Relaxed structures: HfTi2N3

In HfTi2N3, one N atom in 12 (next to 3 Hf and 3 Ti) was replaced by B, O or Se. All runs used one cell of 24 atoms, in which the atoms and the lattice relaxed.

B substituting for N (next to 3 Hf and 3 Ti) in HfTi2N3 (P-3m1), 1 in 12, relaxed in PBE (VASP):
{"group": "P3m1", "cell": {"a": 6.217, "c": 7.521}, "sites": [["B", "1a", 0, 0, 0.1807], ["Hf", "1c", "2/3", "1/3", 0.0005], ["Hf", "3d", 0.1669, 0.3339, 0.9994], ["N", "1b", "1/3", "2/3", 0.8206], ["N", "1c", "2/3", "1/3", 0.5034], ["N", "3d", 0.1674, 0.3347, 0.5013], ["N", "3d", 0.336, 0.168, 0.8236], ["N", "3d", 0.5003, 0.0006, 0.1745], ["Ti", "1a", 0, 0, 0.6561], ["Ti", "1b", "1/3", "2/3", 0.3442], ["Ti", "3d", 0.0011, 0.5006, 0.6564], ["Ti", "3d", 0.333, 0.1665, 0.343]]}

O substituting for N (next to 3 Hf and 3 Ti) in HfTi2N3 (P-3m1), 1 in 12, relaxed in PBE (VASP):
{"group": "P3m1", "cell": {"a": 6.193, "c": 7.494}, "sites": [["Hf", "1c", "2/3", "1/3", 0.9998], ["Hf", "3d", 0.1698, 0.3397, 0.9969], ["N", "1b", "1/3", "2/3", 0.8225], ["N", "1c", "2/3", "1/3", 0.5057], ["N", "3d", 0.1653, 0.3306, 0.4973], ["N", "3d", 0.3308, 0.1654, 0.8255], ["N", "3d", 0.5002, 0.0004, 0.1753], ["O", "1a", 0, 0, 0.1717], ["Ti", "1a", 0, 0, 0.6551], ["Ti", "1b", "1/3", "2/3", 0.3428], ["Ti", "3d", 0.0007, 0.5004, 0.659], ["Ti", "3d", 0.3517, 0.1759, 0.3469]]}

Se substituting for N (next to 3 Hf and 3 Ti) in HfTi2N3 (P-3m1), 1 in 12, relaxed in PBE (VASP):
{"group": "P3m1", "cell": {"a": 6.31, "c": 7.64}, "sites": [["Hf", "1c", "2/3", "1/3", 0], ["Hf", "3d", 0.1762, 0.3524, 0.9817], ["N", "1b", "1/3", "2/3", 0.8097], ["N", "1c", "2/3", "1/3", 0.5265], ["N", "3d", 0.1676, 0.3352, 0.4991], ["N", "3d", 0.3305, 0.1653, 0.8242], ["N", "3d", 0.5013, 0.0025, 0.1713], ["Se", "1a", 0, 0, 0.1952], ["Ti", "1a", 0, 0, 0.6533], ["Ti", "1b", "1/3", "2/3", 0.3425], ["Ti", "3d", 0.0024, 0.5012, 0.6591], ["Ti", "3d", 0.3788, 0.1894, 0.3554]]}
